Crystal record: ZnB4In (Pmmm)

This crystal was built from ZnB4Sn (Pmmm; itself made from AlB2 by substitution) by replacing Sn by In.

PBEsol: plane-wave DFT (VASP), gave the structure
SevenNet-0: machine-learned potential, relaxed for itself

Computing times, on virtual CPUs of a shared server
Method | k-points | One run
PBEsol (VASP) | 11×9×7 | 56 s on 1 CPU
TPSS (VASP) | 11×9×7 | 7.6 min on 1 CPU
SevenNet-0 | n/a | under 1 s on 1 CPU
One run is the wall time to compute the 6-atom cell from scratch, at fixed geometry with those k-points, plus any analysis of its bands, orbitals and charges, which differs between methods.

A machine-learned potential finds that this structure, once disturbed, distorts and gains at least 33 meV per atom. The density of states is a broadened average over interpolated bands, and can be 20% or more from the value at the Fermi level itself.

The crystal is orthorhombic (Pmmm). Its primitive cell in POSCAR format:
ZnB4In
1.0
3.124 0 0
0 3.5675 0
0 0 5.3991
B Zn In
4 1 1
Direct
0.5 0.5 0.8257
0 0.5 0.6613
0 0.5 0.3387
0.5 0.5 0.1743
0.5 0 0.5
0 0 0

Property | Method and value
Formation energy (eV/atom) | PBEsol gives 0.437, SevenNet-0 gives 0.392
Volume per atom (Å³) | PBEsol gives 10.03, SevenNet-0 gives 10.86
Density of states at E_F (states/eV per atom) | PBEsol gives 0.15

It has no band gap in PBEsol.

At 0 K, SevenNet-0 finds it unstable against strain. In PBEsol it is unstable against its elements.